Relaxed structures: Ga5AlN4P2

Biaxial strain was applied to Ga5AlN4P2 in the (0001) plane. Positive strain is tensile. The atoms and the rest of the lattice relaxed, so that the only stress is the imposed one.

Ga5AlN4P2 (P3m1), -1.5% biaxial strain in the (0001) plane, relaxed in PBE (VASP):
{"group": "P3m1", "cell": {"a": 3.362, "c": 17.186}, "sites": [["Al", "1a", 0, 0, 0.5193], ["Ga", "1a", 0, 0, 0.1661], ["Ga", "1a", 0, 0, 0.8134], ["Ga", "1b", "1/3", "2/3", 0.0159], ["Ga", "1b", "1/3", "2/3", 0.3154], ["Ga", "1b", "1/3", "2/3", 0.6645], ["N", "1a", 0, 0, 0.0507], ["N", "1a", 0, 0, 0.6981], ["N", "1b", "1/3", "2/3", 0.2008], ["N", "1b", "1/3", "2/3", 0.5483], ["P", "1a", 0, 0, 0.3804], ["P", "1b", "1/3", "2/3", 0.8772]]}

Ga5AlN4P2 (P3m1), -3% biaxial strain in the (0001) plane, relaxed in PBE (VASP):
{"group": "P3m1", "cell": {"a": 3.311, "c": 17.353}, "sites": [["Al", "1a", 0, 0, 0.5189], ["Ga", "1a", 0, 0, 0.1656], ["Ga", "1a", 0, 0, 0.8124], ["Ga", "1b", "1/3", "2/3", 0.0159], ["Ga", "1b", "1/3", "2/3", 0.3144], ["Ga", "1b", "1/3", "2/3", 0.6639], ["N", "1a", 0, 0, 0.0513], ["N", "1a", 0, 0, 0.6985], ["N", "1b", "1/3", "2/3", 0.2011], ["N", "1b", "1/3", "2/3", 0.5485], ["P", "1a", 0, 0, 0.3812], ["P", "1b", "1/3", "2/3", 0.8783]]}

Ga5AlN4P2 (P3m1), -4.5% biaxial strain in the (0001) plane, relaxed in PBE (VASP):
{"group": "P3m1", "cell": {"a": 3.26, "c": 17.491}, "sites": [["Al", "1a", 0, 0, 0.518], ["Ga", "1a", 0, 0, 0.1653], ["Ga", "1a", 0, 0, 0.8116], ["Ga", "1b", "1/3", "2/3", 0.0156], ["Ga", "1b", "1/3", "2/3", 0.3139], ["Ga", "1b", "1/3", "2/3", 0.6631], ["N", "1a", 0, 0, 0.0519], ["N", "1a", 0, 0, 0.6989], ["N", "1b", "1/3", "2/3", 0.2016], ["N", "1b", "1/3", "2/3", 0.5488], ["P", "1a", 0, 0, 0.382], ["P", "1b", "1/3", "2/3", 0.8794]]}

Ga5AlN4P2 (P3m1), -4.5% biaxial strain in the (0001) plane, other dimensions held, relaxed in PBE (VASP):
{"group": "P3m1", "cell": {"a": 3.26, "c": 17.051}, "sites": [["Al", "1a", 0, 0, 0.5189], ["Ga", "1a", 0, 0, 0.1655], ["Ga", "1a", 0, 0, 0.8122], ["Ga", "1b", "1/3", "2/3", 0.0156], ["Ga", "1b", "1/3", "2/3", 0.3143], ["Ga", "1b", "1/3", "2/3", 0.6637], ["N", "1a", 0, 0, 0.051], ["N", "1a", 0, 0, 0.6981], ["N", "1b", "1/3", "2/3", 0.2008], ["N", "1b", "1/3", "2/3", 0.5483], ["P", "1a", 0, 0, 0.3822], ["P", "1b", "1/3", "2/3", 0.8792]]}
